Relaxed structures: TiTa2Ge6

A uniaxial stress strained TiTa2Ge6 along [001]. Positive strain is tensile. Indices refer to the conventional cell of the ordered crystal (C222). On the hexagonal axes of the simpler crystal in which Ti and Ta aren't told apart, [001] is of the type <0001>. The atoms and the rest of the lattice relaxed, so that the only stress is the imposed one.

TiTa2Ge6 (C222), relaxed in PBEsol (VASP):
{"group": "C222", "cell": {"a": 4.904, "b": 8.518, "c": 6.75}, "sites": [["Ge", "4g", 0, 0.3382, 0], ["Ge", "8l", 0.2499, 0.4186, 0.3311], ["Ta", "4k", 0.25, 0.25, 0.6656], ["Ti", "2a", 0, 0, 0]]}

TiTa2Ge6 (C222), relaxed in BEEF-vdW (VASP):
{"group": "C222", "cell": {"a": 4.971, "b": 8.634, "c": 6.829}, "sites": [["Ge", "4g", 0, 0.338, 0], ["Ge", "8l", 0.2499, 0.0814, 0.3312], ["Ta", "4k", 0.25, 0.25, 0.6654], ["Ti", "2a", 0, 0, 0]]}

TiTa2Ge6 (C222), +0.8% uniaxial strain along [001], relaxed in r2SCAN (VASP):
{"group": "C222", "cell": {"a": 4.929, "b": 8.558, "c": 6.82}, "sites": [["Ge", "4g", 0, 0.3392, 0], ["Ge", "8l", 0.2493, 0.4185, 0.3317], ["Ta", "4k", 0.25, 0.25, 0.6658], ["Ti", "2a", 0, 0, 0]]}

TiTa2Ge6 (C222), +0.8% uniaxial strain along [001], relaxed in PBEsol (VASP):
{"group": "C222", "cell": {"a": 4.898, "b": 8.504, "c": 6.804}, "sites": [["Ge", "4g", 0, 0.3381, 0], ["Ge", "8l", 0.2499, 0.4185, 0.3312], ["Ta", "4k", 0.25, 0.25, 0.6657], ["Ti", "2a", 0, 0, 0]]}

TiTa2Ge6 (C222), +0.8% uniaxial strain along [001], relaxed in BEEF-vdW (VASP):
{"group": "C222", "cell": {"a": 4.965, "b": 8.621, "c": 6.884}, "sites": [["Ge", "4g", 0, 0.3379, 0], ["Ge", "8l", 0.2499, 0.0815, 0.3313], ["Ta", "4k", 0.25, 0.25, 0.6655], ["Ti", "2a", 0, 0, 0]]}

TiTa2Ge6 (C222), +1.6% uniaxial strain along [001], relaxed in r2SCAN (VASP):
{"group": "C222", "cell": {"a": 4.923, "b": 8.544, "c": 6.874}, "sites": [["Ge", "4g", 0, 0.3391, 0], ["Ge", "8l", 0.2494, 0.4184, 0.3318], ["Ta", "4k", 0.25, 0.25, 0.6659], ["Ti", "2a", 0, 0, 0]]}

TiTa2Ge6 (C222), +1.6% uniaxial strain along [001], relaxed in PBEsol (VASP):
{"group": "C222", "cell": {"a": 4.893, "b": 8.492, "c": 6.858}, "sites": [["Ge", "4g", 0, 0.338, 0], ["Ge", "8l", 0.2498, 0.4183, 0.3313], ["Ta", "4k", 0.25, 0.25, 0.6658], ["Ti", "2a", 0, 0, 0]]}

TiTa2Ge6 (C222), +1.6% uniaxial strain along [001], relaxed in BEEF-vdW (VASP):
{"group": "C222", "cell": {"a": 4.96, "b": 8.608, "c": 6.938}, "sites": [["Ge", "4g", 0, 0.3378, 0], ["Ge", "8l", 0.2499, 0.0817, 0.3314], ["Ta", "4k", 0.25, 0.25, 0.6655], ["Ti", "2a", 0, 0, 0]]}

TiTa2Ge6 (C222), +2.4% uniaxial strain along [001], relaxed in r2SCAN (VASP):
{"group": "C222", "cell": {"a": 4.917, "b": 8.531, "c": 6.928}, "sites": [["Ge", "4g", 0, 0.339, 0], ["Ge", "8l", 0.2494, 0.4182, 0.3318], ["Ta", "4k", 0.25, 0.25, 0.666], ["Ti", "2a", 0, 0, 0]]}

TiTa2Ge6 (C222), +2.4% uniaxial strain along [001], relaxed in PBEsol (VASP):
{"group": "C222", "cell": {"a": 4.888, "b": 8.481, "c": 6.912}, "sites": [["Ge", "4g", 0, 0.338, 0], ["Ge", "8l", 0.2498, 0.4182, 0.3314], ["Ta", "4k", 0.25, 0.25, 0.6658], ["Ti", "2a", 0, 0, 0]]}

TiTa2Ge6 (C222), +2.4% uniaxial strain along [001], relaxed in BEEF-vdW (VASP):
{"group": "C222", "cell": {"a": 4.955, "b": 8.597, "c": 6.993}, "sites": [["Ge", "4g", 0, 0.3378, 0], ["Ge", "8l", 0.25, 0.0818, 0.3315], ["Ta", "4k", 0.25, 0.25, 0.6656], ["Ti", "2a", 0, 0, 0]]}

TiTa2Ge6 (C222), +2.4% uniaxial strain along [001], other dimensions held, relaxed in r2SCAN (VASP):
{"group": "C222", "cell": {"a": 4.936, "b": 8.573, "c": 6.928}, "sites": [["Ge", "4g", 0, 0.3391, 0], ["Ge", "8l", 0.2495, 0.4182, 0.3319], ["Ta", "4k", 0.25, 0.25, 0.6659], ["Ti", "2a", 0, 0, 0]]}

TiTa2Ge6 (C222), +2.4% uniaxial strain along [001], other dimensions held, relaxed in PBEsol (VASP):
{"group": "C222", "cell": {"a": 4.904, "b": 8.518, "c": 6.912}, "sites": [["Ge", "4g", 0, 0.3381, 0], ["Ge", "8l", 0.2499, 0.4182, 0.3315], ["Ta", "4k", 0.25, 0.25, 0.6658], ["Ti", "2a", 0, 0, 0]]}

TiTa2Ge6 (C222), +2.4% uniaxial strain along [001], other dimensions held, relaxed in BEEF-vdW (VASP):
{"group": "C222", "cell": {"a": 4.971, "b": 8.635, "c": 6.993}, "sites": [["Ge", "4g", 0, 0.3378, 0], ["Ge", "8l", 0.2498, 0.0818, 0.3316], ["Ta", "4k", 0.25, 0.25, 0.6655], ["Ti", "2a", 0, 0, 0]]}
